Relaxed structures from a DFT study of Ru on Ga's site in GaN (P63mc)

They can include metastable forms and reference structures, such as a clean host or a free molecule. Learned potentials proposed many of the starting structures, and made any amorphous part.

A periodic cell (Ga35N36Ru, charge -1), relaxed in r2SCAN:
72
Lattice="9.5516 0 0 4.7758 8.2719 0 0 0 10.3689" pbc="T T T"
Ga 3.253 1.871 0.021
Ga 6.41 1.871 0.024
Ga 4.761 4.606 0.004
Ga 7.959 4.563 0.022
Ga 11.121 4.572 0.008
Ga 6.372 7.272 0.029
Ga 9.55 7.357 0.001
Ga 12.757 7.395 0.007
N 9.505 1.869 1.938
N 3.191 1.848 1.972
N 6.338 1.856 1.974
N 4.76 4.605 1.96
N 7.931 4.611 1.974
N 11.134 4.607 1.962
N 6.364 7.339 1.979
N 9.542 7.359 1.961
N 12.724 7.359 1.96
Ga 1.55 0.943 2.526
Ga 4.77 0.92 2.605
Ga 7.946 0.939 2.566
Ga 3.168 3.688 2.596
Ga 6.352 3.687 2.609
Ga 9.53 3.682 2.568
Ga 4.757 6.442 2.598
Ga 7.958 6.438 2.607
Ga 11.136 6.441 2.593
N 1.585 0.931 4.518
N 7.95 0.928 4.534
N 3.176 3.696 4.547
N 9.545 3.694 4.536
N 4.76 6.441 4.547
N 4.779 0.921 4.555
N 6.358 3.688 4.561
N 7.965 6.439 4.554
N 11.139 6.444 4.556
Ga 6.368 1.847 5.194
Ga 3.182 1.85 5.152
Ga 9.541 1.854 5.154
Ga 4.768 4.607 5.194
Ga 7.958 4.601 5.196
Ga 11.13 4.604 5.193
Ga 6.363 7.359 5.15
Ga 9.549 7.361 5.202
Ga 12.727 7.372 5.194
N 6.363 1.846 7.145
N 9.539 1.847 7.096
N 3.196 1.853 7.099
N 4.763 4.602 7.138
N 7.95 4.597 7.145
N 11.126 4.599 7.15
N 6.36 7.331 7.095
N 9.542 7.358 7.154
N 12.724 7.37 7.151
Ga 1.602 0.91 7.683
Ga 4.769 0.928 7.793
Ga 7.966 0.944 7.814
Ga 3.17 3.677 7.775
Ga 6.356 3.684 7.79
Ga 9.535 3.662 7.818
Ga 4.768 6.443 7.773
Ga 7.947 6.437 7.798
Ga 11.136 6.439 7.8
N 1.948 0.689 9.564
N 4.838 0.933 9.744
N 3.187 3.692 9.725
N 6.346 3.697 9.739
N 4.766 6.424 9.723
N 7.984 6.388 9.743
N 11.154 6.439 9.746
N 7.987 0.974 9.766
N 9.523 3.663 9.762
Ru 9.951 1.625 10.225

A periodic cell (Ga35N36Ru, charge -1, atomic moments summing to 1.7 μB), relaxed in r2SCAN:
72
Lattice="9.5516 0 0 4.7758 8.2719 0 0 0 10.3689" pbc="T T T"
Ru 9.717 1.643 0.022
Ga 6.386 1.857 0.018
Ga 12.759 7.369 0.016
N 3.157 1.837 1.945
N 9.543 7.353 1.949
N 6.334 1.842 1.968
N 4.765 4.598 1.952
N 7.944 4.601 1.955
N 11.128 4.593 1.953
N 6.363 7.346 1.959
N 12.718 7.346 1.969
N 9.469 1.848 2.093
Ga 1.541 0.922 2.573
Ga 4.75 0.917 2.585
Ga 7.914 0.908 2.625
Ga 3.168 3.679 2.579
Ga 6.36 3.679 2.592
Ga 9.528 3.683 2.6
Ga 4.764 6.439 2.589
Ga 7.954 6.434 2.583
Ga 11.13 6.428 2.588
N 1.593 0.924 4.547
N 4.777 0.92 4.537
N 3.187 3.691 4.53
N 6.366 3.682 4.546
N 4.772 6.437 4.542
N 7.966 6.437 4.537
N 11.142 6.438 4.545
N 7.942 0.917 4.579
N 9.551 3.693 4.564
Ga 6.361 1.845 5.194
Ga 9.544 1.845 5.177
Ga 3.19 1.851 5.154
Ga 4.778 4.602 5.186
Ga 7.958 4.604 5.191
Ga 11.147 4.602 5.186
Ga 6.371 7.352 5.164
Ga 9.553 7.357 5.187
Ga 12.732 7.356 5.196
N 6.371 1.847 7.141
N 9.562 1.841 7.131
N 3.215 1.861 7.093
N 4.782 4.602 7.134
N 7.957 4.6 7.131
N 11.158 4.605 7.129
N 6.374 7.338 7.106
N 9.555 7.356 7.139
N 12.739 7.359 7.145
Ga 1.631 0.917 7.706
Ga 4.782 0.926 7.778
Ga 7.969 0.933 7.799
Ga 3.189 3.683 7.772
Ga 6.373 3.683 7.785
Ga 9.559 3.686 7.791
Ga 4.782 6.442 7.775
Ga 7.962 6.434 7.791
Ga 11.149 6.437 7.794
N 1.836 0.805 9.588
N 4.821 0.924 9.727
N 7.912 0.906 9.748
N 3.203 3.689 9.725
N 6.375 3.689 9.735
N 9.571 3.753 9.695
N 4.787 6.433 9.722
N 7.978 6.419 9.733
N 11.164 6.447 9.738
Ga 3.238 1.851 10.353
Ga 4.787 4.607 10.366
Ga 7.994 4.581 10.364
Ga 11.139 4.598 10.36
Ga 6.379 7.349 10.367
Ga 9.56 7.352 10.359

A periodic cell (Ga35N36Ru, charge -1, atomic moments summing to 3.6 μB), relaxed in r2SCAN:
72
Lattice="9.5516 0 0 4.7758 8.2719 0 0 0 10.3689" pbc="T T T"
Ru 9.738 1.748 0.172
N 3.176 1.837 1.95
N 6.353 1.841 1.95
N 4.77 4.599 1.949
N 7.952 4.604 1.947
N 6.364 7.358 1.948
N 9.549 7.354 1.945
N 11.134 4.598 1.957
N 12.727 7.357 1.956
N 9.499 1.861 2.225
Ga 1.58 0.923 2.6
Ga 4.767 0.919 2.578
Ga 7.911 0.909 2.637
Ga 3.174 3.678 2.58
Ga 6.366 3.677 2.581
Ga 9.536 3.716 2.632
Ga 4.768 6.442 2.58
Ga 7.956 6.439 2.575
Ga 11.14 6.434 2.582
N 4.782 0.919 4.532
N 3.188 3.686 4.532
N 6.369 3.681 4.536
N 4.775 6.436 4.533
N 7.966 6.437 4.529
N 11.146 6.438 4.538
N 1.61 0.916 4.564
N 7.941 0.912 4.584
N 9.554 3.706 4.582
Ga 3.198 1.847 5.168
Ga 6.361 1.845 5.192
Ga 9.552 1.845 5.16
Ga 4.779 4.6 5.18
Ga 7.955 4.606 5.19
Ga 11.153 4.606 5.192
Ga 6.373 7.347 5.168
Ga 12.735 7.349 5.193
Ga 9.555 7.356 5.182
N 3.208 1.85 7.106
N 6.363 1.845 7.131
N 9.557 1.834 7.113
N 4.777 4.595 7.13
N 7.95 4.597 7.128
N 11.154 4.599 7.133
N 6.37 7.326 7.106
N 12.738 7.344 7.134
N 9.555 7.352 7.134
Ga 1.613 0.907 7.704
Ga 4.78 0.921 7.784
Ga 7.963 0.923 7.778
Ga 3.186 3.675 7.775
Ga 6.369 3.676 7.78
Ga 9.55 3.673 7.771
Ga 4.778 6.433 7.774
Ga 7.961 6.43 7.783
Ga 11.148 6.432 7.793
N 1.779 0.825 9.59
N 4.799 0.924 9.729
N 7.889 0.879 9.69
N 3.2 3.684 9.726
N 6.37 3.684 9.729
N 9.565 3.769 9.676
N 4.784 6.433 9.724
N 7.974 6.426 9.726
N 11.155 6.435 9.736
Ga 3.205 1.841 10.357
Ga 6.393 1.84 10.356
Ga 4.783 4.602 10.363
Ga 7.982 4.584 10.351
Ga 11.139 4.589 10.361
Ga 6.381 7.349 10.354
Ga 9.56 7.355 10.355
Ga 12.745 7.373 10.361

A periodic cell (Ga35N36Ru, charge +1), relaxed in r2SCAN:
72
Lattice="9.5516 0 0 4.7758 8.2719 0 0 0 10.3689" pbc="T T T"
Ga 3.223 1.865 0.017
Ga 6.337 1.863 0.016
Ga 4.784 4.601 0
Ga 7.936 4.624 0.015
Ga 11.184 4.617 0.017
Ga 6.38 7.318 0.015
Ga 12.739 7.315 0.016
Ga 9.556 7.356 0.003
N 9.554 1.839 1.929
N 4.779 4.597 1.948
N 9.555 7.354 1.949
N 3.191 1.842 1.955
N 6.365 1.843 1.953
N 7.959 4.6 1.953
N 11.151 4.598 1.954
N 6.372 7.348 1.953
N 12.738 7.348 1.953
Ga 1.612 0.91 2.591
Ga 4.778 0.915 2.598
Ga 7.943 0.909 2.591
Ga 3.192 3.681 2.599
Ga 6.367 3.681 2.598
Ga 9.554 3.698 2.592
Ga 4.779 6.43 2.597
Ga 7.968 6.438 2.599
Ga 11.142 6.436 2.598
N 1.593 0.926 4.541
N 4.781 0.921 4.543
N 7.969 0.925 4.539
N 3.192 3.682 4.544
N 6.372 3.683 4.544
N 9.557 3.676 4.542
N 4.783 6.436 4.543
N 7.967 6.439 4.545
N 11.148 6.438 4.544
Ga 3.193 1.846 5.172
Ga 6.37 1.846 5.173
Ga 9.556 1.842 5.183
Ga 4.782 4.6 5.185
Ga 7.961 4.601 5.176
Ga 11.154 4.601 5.174
Ga 6.373 7.353 5.175
Ga 9.557 7.357 5.183
Ga 12.742 7.352 5.172
N 3.188 1.842 7.128
N 6.365 1.842 7.129
N 4.779 4.596 7.137
N 7.959 4.598 7.133
N 11.149 4.597 7.13
N 12.738 7.347 7.128
N 6.37 7.35 7.132
N 9.554 7.354 7.135
N 9.552 1.837 7.155
Ga 1.609 0.913 7.734
Ga 7.943 0.909 7.728
Ga 9.555 3.693 7.735
Ga 4.777 0.919 7.76
Ga 3.188 3.679 7.766
Ga 6.368 3.679 7.767
Ga 4.778 6.433 7.766
Ga 7.964 6.436 7.763
Ga 11.144 6.435 7.76
N 1.627 0.912 9.719
N 4.779 0.92 9.72
N 7.929 0.902 9.715
N 3.194 3.684 9.723
N 6.377 3.683 9.724
N 9.562 3.712 9.718
N 4.784 6.44 9.724
N 7.972 6.441 9.717
N 11.145 6.437 9.72
Ru 9.546 1.835 10.289

A periodic cell (Ga35N36Ru, charge +3, atomic moments summing to 1.8 μB), relaxed in r2SCAN:
72
Lattice="9.5516 0 0 4.7758 8.2719 0 0 0 10.3689" pbc="T T T"
Ga 3.259 1.889 0.03
Ga 6.308 1.885 0.029
Ga 4.787 4.601 0.011
Ga 7.899 4.637 0.03
Ga 11.225 4.632 0.03
Ga 6.376 7.275 0.03
Ga 12.746 7.275 0.029
Ga 9.56 7.356 0.017
N 9.554 1.834 1.845
N 3.192 1.842 1.953
N 6.367 1.842 1.953
N 4.779 4.594 1.954
N 7.959 4.595 1.952
N 11.153 4.593 1.952
N 6.371 7.345 1.952
N 12.741 7.343 1.952
N 9.556 7.352 1.956
Ga 1.667 0.876 2.614
Ga 4.779 0.906 2.615
Ga 7.889 0.874 2.617
Ga 3.197 3.681 2.618
Ga 6.362 3.682 2.618
Ga 9.555 3.755 2.615
Ga 4.78 6.421 2.617
Ga 7.975 6.438 2.615
Ga 11.136 6.437 2.614
N 1.593 0.924 4.537
N 7.97 0.923 4.538
N 9.557 3.672 4.538
N 4.783 0.921 4.552
N 3.192 3.68 4.555
N 6.374 3.68 4.556
N 4.783 6.436 4.554
N 7.966 6.436 4.554
N 11.15 6.436 4.552
Ga 3.198 1.848 5.178
Ga 6.366 1.848 5.18
Ga 9.557 1.84 5.166
Ga 4.782 4.599 5.19
Ga 7.956 4.601 5.182
Ga 11.16 4.602 5.179
Ga 6.372 7.346 5.181
Ga 12.744 7.344 5.179
Ga 9.558 7.356 5.188
N 3.187 1.839 7.143
N 6.368 1.84 7.144
N 9.553 1.835 7.139
N 4.779 4.594 7.14
N 7.963 4.595 7.148
N 11.149 4.594 7.143
N 12.739 7.348 7.144
N 6.371 7.351 7.147
N 9.555 7.352 7.138
Ga 1.605 0.914 7.681
Ga 7.949 0.91 7.68
Ga 9.557 3.685 7.68
Ga 4.778 0.911 7.755
Ga 3.195 3.68 7.761
Ga 6.364 3.68 7.762
Ga 4.779 6.425 7.762
Ga 7.971 6.438 7.759
Ga 11.139 6.436 7.755
N 4.781 0.914 9.72
N 7.99 0.938 9.749
N 9.571 3.627 9.747
N 3.197 3.682 9.719
N 6.378 3.68 9.721
N 4.786 6.439 9.721
N 7.979 6.442 9.72
N 11.143 6.437 9.72
N 1.563 0.959 9.751
Ru 9.55 1.835 10.327

A periodic cell (Ga35N36Ru, charge -3, atomic moments summing to 1.8 μB), relaxed in r2SCAN:
72
Lattice="9.5516 0 0 4.7758 8.2719 0 0 0 10.3689" pbc="T T T"
Ru 9.627 1.8 0.594
N 3.234 1.843 1.942
N 6.345 1.84 1.931
N 7.953 4.618 1.939
N 11.17 4.623 1.946
N 6.39 7.313 1.949
N 12.729 7.324 1.94
N 4.784 4.595 1.952
N 9.559 7.351 1.95
Ga 1.605 0.917 2.505
Ga 7.923 0.897 2.549
Ga 4.784 0.921 2.577
Ga 3.183 3.67 2.571
Ga 6.386 3.669 2.57
Ga 9.561 3.727 2.565
Ga 4.782 6.444 2.57
Ga 7.966 6.43 2.577
Ga 11.153 6.432 2.579
N 9.514 1.864 2.659
N 1.669 0.883 4.537
N 4.784 0.914 4.535
N 3.192 3.682 4.532
N 6.377 3.677 4.532
N 4.78 6.434 4.529
N 7.972 6.435 4.534
N 11.146 6.438 4.537
N 7.888 0.874 4.564
N 9.562 3.771 4.571
Ga 9.555 1.841 4.96
Ga 3.196 1.834 5.171
Ga 6.365 1.833 5.188
Ga 4.785 4.598 5.168
Ga 7.967 4.608 5.192
Ga 11.153 4.61 5.193
Ga 12.732 7.348 5.187
Ga 6.383 7.355 5.167
Ga 9.558 7.353 5.183
N 9.548 1.836 6.999
N 3.203 1.849 7.11
N 6.352 1.846 7.127
N 4.78 4.593 7.119
N 7.947 4.601 7.13
N 11.163 4.601 7.131
N 6.37 7.33 7.106
N 12.739 7.33 7.124
N 9.555 7.351 7.136
Ga 1.565 0.933 7.723
Ga 4.773 0.923 7.797
Ga 7.989 0.932 7.752
Ga 9.554 3.635 7.758
Ga 3.188 3.672 7.776
Ga 6.371 3.674 7.779
Ga 4.781 6.433 7.772
Ga 7.956 6.433 7.796
Ga 11.15 6.429 7.802
N 1.659 0.887 9.605
N 7.919 0.898 9.643
N 4.776 0.929 9.735
N 3.202 3.687 9.719
N 6.365 3.686 9.723
N 9.557 3.718 9.655
N 4.782 6.424 9.714
N 7.958 6.439 9.733
N 11.156 6.43 9.74
Ga 3.121 1.837 10.347
Ga 6.422 1.83 10.336
Ga 11.115 4.548 10.35
Ga 8.001 4.563 10.341
Ga 6.343 7.417 10.35
Ga 12.766 7.411 10.344
Ga 4.782 4.6 10.366
Ga 9.557 7.356 10.354

A periodic cell (Ga35N36Ru, charge -2, atomic moments summing to 0.9 μB), relaxed in r2SCAN:
72
Lattice="9.5516 0 0 4.7758 8.2719 0 0 0 10.3689" pbc="T T T"
Ru 9.553 1.671 0.508
N 3.2 1.834 1.928
N 6.354 1.835 1.928
N 7.954 4.615 1.941
N 11.154 4.612 1.938
N 12.728 7.32 1.947
N 9.555 7.351 1.947
N 4.779 4.588 1.951
N 6.383 7.32 1.955
N 9.553 1.915 2.49
Ga 1.615 0.893 2.564
Ga 4.777 0.922 2.566
Ga 7.937 0.893 2.562
Ga 3.175 3.668 2.569
Ga 6.382 3.669 2.571
Ga 9.553 3.773 2.623
Ga 4.779 6.433 2.575
Ga 7.963 6.431 2.579
Ga 11.148 6.429 2.577
N 1.645 0.898 4.548
N 4.784 0.92 4.527
N 7.924 0.899 4.546
N 3.188 3.68 4.529
N 6.378 3.679 4.531
N 4.781 6.434 4.532
N 7.969 6.44 4.534
N 11.148 6.442 4.535
N 9.56 3.759 4.588
Ga 9.561 1.855 5.043
Ga 3.198 1.839 5.177
Ga 6.37 1.837 5.179
Ga 4.783 4.596 5.168
Ga 7.96 4.614 5.2
Ga 11.159 4.616 5.2
Ga 6.378 7.354 5.177
Ga 9.558 7.357 5.179
Ga 12.738 7.355 5.179
N 9.556 1.847 7.028
N 3.199 1.843 7.119
N 6.364 1.841 7.123
N 4.78 4.589 7.119
N 7.949 4.603 7.136
N 11.162 4.603 7.137
N 6.369 7.337 7.114
N 12.74 7.34 7.119
N 9.555 7.35 7.131
Ga 1.566 0.932 7.733
Ga 7.999 0.933 7.738
Ga 4.779 0.919 7.778
Ga 9.554 3.649 7.776
Ga 3.188 3.674 7.777
Ga 6.372 3.674 7.777
Ga 4.78 6.429 7.768
Ga 7.957 6.436 7.794
Ga 11.151 6.434 7.792
N 1.61 0.906 9.636
N 7.969 0.906 9.648
N 4.787 0.926 9.723
N 3.197 3.683 9.723
N 6.37 3.684 9.722
N 9.556 3.689 9.685
N 4.785 6.414 9.711
N 7.958 6.447 9.733
N 11.16 6.443 9.733
Ga 3.143 1.834 10.332
Ga 6.425 1.837 10.334
Ga 8 4.572 10.341
Ga 11.115 4.566 10.341
Ga 4.783 4.593 10.365
Ga 6.339 7.403 10.356
Ga 9.558 7.354 10.355
Ga 12.778 7.393 10.352

A periodic cell (Ga35N36Ru, charge -2, atomic moments summing to 2.6 μB), relaxed in r2SCAN:
72
Lattice="9.5516 0 0 4.7758 8.2719 0 0 0 10.3689" pbc="T T T"
Ru 9.787 1.756 0.223
N 7.952 4.607 1.947
N 6.369 7.343 1.95
N 9.551 7.353 1.948
N 3.195 1.841 1.953
N 6.351 1.839 1.952
N 4.772 4.599 1.952
N 11.138 4.604 1.962
N 12.725 7.355 1.959
N 9.465 1.874 2.308
Ga 1.556 0.941 2.532
Ga 4.77 0.921 2.576
Ga 7.913 0.909 2.636
Ga 3.174 3.675 2.575
Ga 6.372 3.674 2.578
Ga 9.539 3.71 2.622
Ga 4.77 6.445 2.576
Ga 7.956 6.438 2.573
Ga 11.142 6.434 2.58
N 1.613 0.914 4.534
N 4.783 0.917 4.533
N 3.188 3.689 4.531
N 6.369 3.68 4.537
N 4.772 6.435 4.531
N 7.969 6.437 4.529
N 11.144 6.439 4.54
N 7.927 0.904 4.597
N 9.554 3.719 4.589
Ga 9.552 1.844 5.131
Ga 3.192 1.842 5.152
Ga 6.359 1.843 5.199
Ga 4.779 4.601 5.178
Ga 7.956 4.608 5.194
Ga 11.151 4.608 5.194
Ga 12.732 7.349 5.199
Ga 6.374 7.354 5.151
Ga 9.555 7.356 5.186
N 6.36 1.845 7.138
N 9.555 1.835 7.092
N 3.21 1.852 7.09
N 4.779 4.593 7.127
N 7.947 4.598 7.13
N 11.157 4.601 7.133
N 6.369 7.321 7.087
N 12.737 7.339 7.138
N 9.554 7.352 7.139
Ga 1.608 0.907 7.697
Ga 4.774 0.924 7.795
Ga 7.972 0.925 7.79
Ga 3.186 3.672 7.773
Ga 6.369 3.676 7.789
Ga 9.551 3.666 7.776
Ga 4.781 6.433 7.774
Ga 7.956 6.432 7.791
Ga 11.148 6.429 7.809
N 1.8 0.795 9.554
N 4.799 0.929 9.738
N 7.919 0.895 9.696
N 3.201 3.686 9.718
N 6.367 3.684 9.735
N 9.55 3.77 9.67
N 4.782 6.424 9.72
N 7.971 6.427 9.73
N 11.161 6.431 9.748
Ga 6.366 7.369 10.348
Ga 3.165 1.839 10.351
Ga 6.408 1.832 10.358
Ga 4.779 4.599 10.363
Ga 7.986 4.583 10.351
Ga 11.124 4.559 10.364
Ga 9.56 7.355 10.354
Ga 12.758 7.393 10.363

A periodic cell (Ga35N36Ru, atomic moments summing to 0.9 μB), relaxed in r2SCAN:
72
Lattice="9.5516 0 0 4.7758 8.2719 0 0 0 10.3689" pbc="T T T"
Ga 3.208 1.829 0.005
Ga 6.375 1.851 0.007
Ga 7.929 4.632 0.016
Ga 11.156 4.629 0.01
Ga 6.379 7.308 0.013
Ga 12.751 7.345 0.008
N 9.558 1.857 1.946
N 4.771 4.592 1.947
N 9.554 7.355 1.947
N 3.188 1.837 1.954
N 6.369 1.842 1.955
N 7.949 4.608 1.961
N 11.147 4.607 1.956
N 6.368 7.345 1.96
N 12.74 7.355 1.956
Ga 1.592 0.917 2.582
Ga 4.78 0.918 2.588
Ga 7.967 0.926 2.581
Ga 3.181 3.676 2.59
Ga 6.364 3.679 2.592
Ga 9.547 3.692 2.584
Ga 4.775 6.428 2.591
Ga 7.965 6.441 2.596
Ga 11.145 6.443 2.592
N 1.593 0.924 4.545
N 4.783 0.921 4.54
N 7.973 0.928 4.545
N 3.188 3.679 4.54
N 6.368 3.68 4.541
N 9.556 3.68 4.545
N 4.779 6.43 4.54
N 7.969 6.44 4.542
N 11.149 6.44 4.542
Ga 3.192 1.841 5.175
Ga 6.373 1.843 5.175
Ga 9.561 1.847 5.197
Ga 4.777 4.596 5.185
Ga 7.959 4.6 5.174
Ga 11.15 4.601 5.176
Ga 6.371 7.35 5.17
Ga 9.557 7.357 5.184
Ga 12.743 7.355 5.173
N 3.19 1.835 7.126
N 6.369 1.839 7.127
N 4.77 4.588 7.137
N 7.947 4.6 7.121
N 11.148 4.601 7.128
N 6.364 7.335 7.116
N 12.74 7.348 7.124
N 9.553 7.352 7.134
N 9.562 1.845 7.172
Ga 1.618 0.89 7.759
Ga 4.781 0.918 7.77
Ga 7.952 0.91 7.755
Ga 3.177 3.671 7.773
Ga 6.366 3.676 7.772
Ga 9.545 3.713 7.765
Ga 4.776 6.427 7.772
Ga 7.959 6.433 7.774
Ga 11.148 6.437 7.771
N 1.693 0.811 9.701
N 4.796 0.923 9.723
N 7.934 0.891 9.711
N 3.173 3.668 9.728
N 6.367 3.681 9.725
N 9.521 3.829 9.714
N 4.779 6.421 9.725
N 7.972 6.443 9.718
N 11.157 6.452 9.722
Ru 9.604 1.877 10.26
Ga 4.769 4.586 10.364
Ga 9.556 7.356 10.363

A periodic cell (Ga35N36Ru, charge +2, atomic moments summing to 0.9 μB), relaxed in r2SCAN:
72
Lattice="9.5516 0 0 4.7758 8.2719 0 0 0 10.3689" pbc="T T T"
Ga 3.244 1.881 0.03
Ga 6.319 1.882 0.026
Ga 4.796 4.606 0.007
Ga 7.93 4.63 0.021
Ga 11.209 4.622 0.028
Ga 6.386 7.306 0.021
Ga 12.748 7.287 0.026
Ga 9.566 7.36 0.013
N 9.557 1.839 1.884
N 7.963 4.601 1.949
N 6.378 7.348 1.949
N 3.194 1.844 1.96
N 6.367 1.846 1.956
N 4.784 4.597 1.952
N 11.156 4.596 1.958
N 12.744 7.345 1.956
N 9.562 7.356 1.954
Ga 1.634 0.894 2.598
Ga 4.779 0.913 2.611
Ga 7.917 0.892 2.604
Ga 3.198 3.682 2.612
Ga 6.369 3.685 2.609
Ga 9.554 3.721 2.599
Ga 4.786 6.426 2.608
Ga 7.977 6.44 2.605
Ga 11.143 6.436 2.611
N 1.596 0.926 4.538
N 7.975 0.926 4.538
N 9.562 3.675 4.539
N 7.972 6.44 4.548
N 4.787 0.923 4.553
N 3.197 3.683 4.552
N 6.378 3.683 4.551
N 4.788 6.438 4.551
N 11.154 6.439 4.552
Ga 3.198 1.848 5.176
Ga 6.372 1.849 5.178
Ga 9.562 1.843 5.176
Ga 4.787 4.601 5.189
Ga 7.965 4.604 5.178
Ga 11.161 4.601 5.177
Ga 12.748 7.35 5.178
Ga 6.378 7.352 5.178
Ga 9.562 7.358 5.187
N 3.192 1.841 7.137
N 6.372 1.842 7.142
N 9.554 1.835 7.149
N 4.784 4.597 7.14
N 7.966 4.599 7.139
N 11.154 4.596 7.137
N 12.744 7.35 7.141
N 6.377 7.352 7.139
N 9.56 7.354 7.139
Ga 1.611 0.914 7.711
Ga 7.95 0.91 7.705
Ga 9.559 3.69 7.71
Ga 4.78 0.916 7.759
Ga 3.197 3.681 7.766
Ga 6.373 3.683 7.765
Ga 4.786 6.43 7.765
Ga 7.973 6.438 7.76
Ga 11.146 6.434 7.76
N 4.784 0.92 9.722
N 1.603 0.961 9.726
N 3.206 3.688 9.725
N 6.387 3.686 9.723
N 9.592 3.661 9.721
N 4.795 6.445 9.723
N 7.983 6.444 9.719
N 11.15 6.437 9.722
N 7.954 0.917 9.757
Ru 9.536 1.825 10.302

A periodic cell (Ga69N70Ru, charge +1), relaxed in r2SCAN:
140
Lattice="9.5516 5.5146 -5.1844 3.1839 11.0292 5.1844 11.1435 -2.7573 5.1844" pbc="T T T"
N 9.552 7.353 -3.259
N 7.957 4.591 -3.229
N 11.144 4.592 -3.23
Ga 6.361 3.672 -2.586
Ga 9.551 3.672 -2.586
Ga 7.943 6.424 -2.593
Ga 11.161 6.426 -2.594
N 1.615 0.907 -0.645
N 6.367 3.675 -0.637
N 9.552 3.675 -0.639
N 12.736 3.676 -0.639
N 15.916 3.672 -0.639
N 7.962 6.434 -0.649
N 11.141 6.434 -0.649
N 14.327 6.433 -0.635
N 9.552 9.186 -0.648
N 12.737 9.191 -0.634
N 11.144 11.947 -0.635
Ga 6.372 1.839 0.003
Ga 9.548 1.837 -0.007
Ga 12.738 1.839 -0.007
Ga 3.222 1.854 0.017
Ga 4.783 4.599 0.006
Ga 7.96 4.595 -0.003
Ga 11.143 4.595 -0.004
Ga 14.321 4.597 0.004
Ga 17.472 4.609 0.016
Ga 6.367 7.353 -0.003
Ga 9.551 7.352 -0.001
Ga 12.733 7.353 0.003
Ga 15.914 7.358 0.004
Ga 7.96 10.109 -0.004
Ga 11.143 10.107 0.003
Ga 14.329 10.111 0.005
Ga 12.737 12.859 0.004
N 7.958 4.597 1.949
N 11.143 4.597 1.948
N 6.368 7.351 1.949
N 9.551 7.353 1.948
N 7.961 10.109 1.949
N 4.775 -0.918 1.955
N 3.189 1.841 1.957
N 6.368 1.839 1.955
N 9.547 1.842 1.951
N 12.74 1.842 1.951
N 15.918 1.837 1.956
N 1.596 4.599 1.957
N 4.775 4.596 1.956
N 14.327 4.595 1.955
N 17.506 4.597 1.956
N 12.733 7.352 1.954
N 15.919 7.353 1.956
N 19.101 7.355 1.954
N 11.142 10.109 1.954
N 14.327 10.11 1.957
N 17.512 10.11 1.954
N 9.551 12.867 1.955
N 12.735 12.867 1.956
N 15.92 12.868 1.954
Ga 4.782 0.917 2.601
Ga 7.957 0.921 2.59
Ga 11.144 0.937 2.553
Ga 14.328 0.919 2.59
Ga 3.189 3.68 2.604
Ga 6.369 3.678 2.594
Ga 9.549 3.684 2.586
Ga 12.734 3.682 2.589
Ga 15.912 3.674 2.598
Ga 4.778 6.434 2.594
Ga 7.961 6.434 2.589
Ga 11.142 6.434 2.591
Ga 14.325 6.434 2.591
Ga 17.506 6.436 2.599
Ga 20.697 6.453 2.591
Ga 6.373 9.186 2.586
Ga 9.551 9.189 2.591
Ga 12.734 9.191 2.593
Ga 15.918 9.192 2.594
Ga 19.103 9.197 2.595
Ga 7.963 11.944 2.589
Ga 11.143 11.946 2.591
Ga 14.328 11.947 2.594
Ga 17.513 11.949 2.59
Ga 15.925 14.702 2.595
N 9.527 -1.854 4.537
N 7.96 0.918 4.546
N 11.146 0.947 4.537
N 14.329 0.919 4.546
N 6.369 3.676 4.546
N 9.554 3.68 4.541
N 12.735 3.679 4.543
N 15.919 3.675 4.547
N 4.777 6.434 4.547
N 7.963 6.434 4.543
N 11.143 6.432 4.544
N 14.327 6.431 4.544
N 17.511 6.433 4.545
N 3.184 9.191 4.546
N 6.373 9.19 4.542
N 9.551 9.19 4.544
N 19.104 9.19 4.545
N 7.962 11.945 4.544
N 11.142 11.947 4.544
N 17.512 11.947 4.544
N 20.69 11.946 4.545
N 12.734 9.189 4.55
N 15.918 9.191 4.551
N 14.328 11.946 4.551
Ru 11.141 -0.919 5.11
Ga 9.52 1.864 5.198
Ga 12.769 1.864 5.201
Ga 7.956 4.601 5.185
Ga 11.144 4.6 5.188
Ga 14.331 4.599 5.188
Ga 6.371 7.347 5.185
Ga 12.735 7.348 5.178
Ga 15.917 7.349 5.178
Ga 9.553 7.353 5.184
Ga 4.783 10.069 5.198
Ga 7.965 10.107 5.188
Ga 11.139 10.111 5.178
Ga 14.325 10.108 5.179
Ga 17.513 10.111 5.178
Ga 20.693 10.103 5.189
Ga 22.28 12.826 5.201
Ga 19.098 12.864 5.189
N 11.144 4.594 7.139
N 14.327 4.596 7.14
N 12.734 7.346 7.136
N 15.92 7.347 7.136
N 9.552 7.353 7.137
N 11.137 10.112 7.136
N 17.516 10.111 7.136
N 14.327 10.11 7.157
Ga 12.719 9.181 7.736
Ga 15.934 9.182 7.739
Ga 12.737 3.683 7.785
Ga 11.138 6.431 7.776
Ga 14.328 6.431 7.775
Ga 9.546 9.188 7.776
